Computed properties of NaLiBi2F12 (R-3m)

This crystal was built from NaLiAs2F12 (R-3m; itself made from NaPF6 by substitution) by replacing As by Bi.

VASP relaxed the cell in PBE, with PBE PAW potentials (Li_sv, F, Na_pv, Bi_d), a 520 eV cutoff, Gaussian smearing of 0.02 eV. That geometry also served for the hybrid PBE0@PBE (GPAW) and rSCAN (VASP). A copy was also relaxed with the machine-learned potential SevenNet-0.

Computing times, on virtual CPUs of a shared server
Method | k-points | One run
PBE (VASP) | 5×5×5 | not given
rSCAN (VASP) | 5×5×5 | not given
PBE0@PBE (GPAW) | 3×3×3 | 6.9 min on 8 CPUs
SevenNet-0 | n/a | under 1 s on 1 CPU
One run is the wall time to compute the 16-atom cell from scratch, at fixed geometry with those k-points, plus any analysis of its bands, orbitals and charges, which differs between methods.

A machine-learned potential finds that this structure, once disturbed, distorts and gains at least 10 meV per atom. Spin-orbit coupling is left out of the properties listed below, though the crystal holds Bi.

{"space_group": "R-3m (No. 166, hexagonal axes)", "abc_angstrom": [5.916, 5.916, 29.782], "angles": [90, 90, 120], "sites": [["Li", "3a", 0, 0, 0], ["F", "18h", 0.3401, 0.17, 0.0387], ["F", "18h", 0.5062, 0.0123, 0.1176], ["Na", "3b", 0, 0, 0.5], ["Bi", "6c", 0, 0, 0.2557]]}

Na has 6 F at 2.30 Å; Li has 6 F at 2.09 Å; Bi has 6 F at 2.03 to 2.04 Å.

At 0 K, SevenNet-0 finds it unstable, with imaginary vibration at the zone centre (down to 54i cm⁻¹).

Property | Method and value
Band gap (eV) | PBE gives 2.53, PBE0@PBE gives 5.45, rSCAN gives 3.09
Formation energy (eV/atom) | PBE gives −2.164, SevenNet-0 gives −2.116
Volume per atom (Å³) | PBE gives 18.81, SevenNet-0 gives 18.67
Harmonic-mean electron mass (m_e) | PBE gives 1.074

In PBE the gap is direct; the valence edge is mainly F p; the conduction edge is mainly F p and Bi s.